Relaxed structures: LuAuSn

Films of LuAuSn with (110) faces were cut to different thicknesses. Each has the bulk's composition, and bare surfaces. The in-plane lattice was held at the bulk's, and all atoms relaxed.

The (110) surface of LuAuSn (F-43m), 4.6 Å film, relaxed in PBEsol (GPAW):
6
Lattice="6.5577 0 0 0 4.637 0 0 0 15.3185" pbc="T T F"
Sn 3.307 2.318 6.398
Au 1.636 0 6.462
Lu 6.532 2.318 6.7
Lu 3.254 0 8.619
Sn 0.029 0 8.921
Au 4.915 2.318 8.856

The (110) surface of LuAuSn (F-43m), 7.0 Å film, relaxed in PBEsol (GPAW):
9
Lattice="6.5577 0 0 0 4.637 0 0 0 17.6371" pbc="T T F"
Sn 3.302 2.318 6.341
Au 1.674 0 6.521
Lu 6.546 2.318 6.519
Lu 3.238 0 8.819
Sn 6.537 0 8.819
Au 4.886 2.318 8.819
Au 1.674 0 11.116
Lu 6.546 2.318 11.118
Sn 3.302 2.318 11.296

The (110) surface of LuAuSn (F-43m), 9.3 Å film, relaxed in PBEsol (GPAW):
12
Lattice="6.5577 0 0 0 4.637 0 0 0 19.9556" pbc="T T F"
Sn 3.341 2.318 6.297
Au 1.688 0 6.548
Lu 6.536 2.318 6.529
Lu 3.248 0 8.805
Sn 6.525 0 8.789
Au 4.893 2.318 8.823
Au 1.614 0 11.132
Sn 3.246 2.318 11.166
Lu 6.527 2.318 11.151
Lu 3.257 0 13.427
Au 4.967 2.318 13.407
Sn 0.062 0 13.658

The (110) surface of LuAuSn (F-43m), 11.6 Å film, relaxed in PBEsol (GPAW):
15
Lattice="6.5577 0 0 0 4.637 0 0 0 22.2742" pbc="T T F"
Sn 3.356 2.318 6.278
Lu 6.546 2.318 6.498
Au 1.692 0 6.551
Lu 3.252 0 8.811
Sn 6.523 0 8.788
Au 4.897 2.318 8.8
Au 1.609 0 11.137
Sn 3.266 2.318 11.137
Lu 6.532 2.318 11.137
Lu 3.252 0 13.463
Sn 6.523 0 13.486
Au 4.897 2.318 13.474
Au 1.692 0 15.723
Lu 6.546 2.318 15.777
Sn 3.356 2.318 15.996
